EuCrSi3 (P63mc)

The starting structure is that of CeCrGe3 (P63/mmc), with Ce replaced by Eu, and Ge replaced by Si.

VASP relaxed the atoms and the lattice in PBE+U, with PBE PAW potentials (Si, Cr_pv, Eu), a 520 eV cutoff, Gaussian smearing of 0.1 eV, U = 6 eV on Eu f and 5×5×5 k-points along the computed cell's own vectors. The spins are collinear and spin–orbit coupling is left out, so no moment has an orbital part. An atom's moment is the part within a sphere round it, so the atoms' moments needn't add up to the cell's. In a test, such moments on V to Ni lay typically 0.2 to 0.4 μB from measured ordered moments. In a test, a search of spin orders like the one below ended with antiparallel spins for three in four known antiferromagnets, and with parallel ones for seven in eight ferromagnets.

Computing times, on virtual CPUs of a shared server
Method | k-points | Work | Runs | Total CPU time
PBE+U (VASP) | 5×5×5 | 1 cell of 10 atoms, relaxed | 8 | 90 min
A total includes any relaxation, mostly from another method's geometry, and further runs for band edges, spin states, other properties or references, whose cells and meshes can differ.

The relaxed crystal lies within 0.1 Å of the higher symmetry P63/mmc. In a test of crystals so near a higher symmetry, about one in twenty had stopped over 1 meV per atom short of its minimum. The PBE+U formation energy is against the pure elements, each relaxed by the same method, and has no fitted corrections. In a test on known compounds, such values lay typically 0.05 eV per atom from measured enthalpies, and over 0.18 in one case of ten. It doesn't show whether the crystal is stable against other compounds.

The crystal is hexagonal (P63mc). Its 10-atom cell in JSON:
{"lattice_angstrom": [[6.0102, 0.0, 0.0], [-3.0051, 5.205, 0.0], [0.0, 0.0, 5.544]], "species": ["Si", "Si", "Si", "Si", "Si", "Si", "Cr", "Cr", "Eu", "Eu"], "fractional": [[0.197, 0.803, 0.2496], [0.803, 0.6061, 0.7496], [0.197, 0.3939, 0.2496], [0.803, 0.197, 0.7496], [0.3939, 0.197, 0.7496], [0.6061, 0.803, 0.2496], [0.0, 0.0, 0.5017], [0.0, 0.0, 0.0017], [0.6667, 0.3333, 0.2494], [0.3333, 0.6667, 0.7494]]}

Spin moments in μB, in the same order of atoms:
PBE+U: 0.00 0.00 0.00 0.00 0.00 0.00 1.59 −1.59 6.66 −6.66

Property | Method and value
Net spin moment of the 10-atom cell | PBE+U gives 0.00 μB
Formation energy | PBE+U gives −0.319 eV/atom
Volume | PBE+U gives 17.34 Å³ per atom

In PBE+U the state given has antiparallel spins that cancel, and no gap or one of under 0.1 eV. Its spins started with sizes of 3 μB on Cr and 7 μB on Eu. The crystal was first relaxed from a start with the spin of Eu opposed to those of the 3d metals, and two other patterns of signs were then tried at that geometry. The lower lay 4 meV per atom of Cr or Eu below the first state, so it was relaxed in its turn and is the one given. The first had antiparallel spins that don't cancel, with a net moment of 10.67 μB for this cell. So small a difference leaves the true order open. The relaxation kept the symmetry of the atoms and their starting spins. Any distortions of under 0.02 Å were then averaged out. The crystal started in the space group P63/mmc and ended in P63mc. That change may belong to this one state at 0 K, and need not be seen in a sample.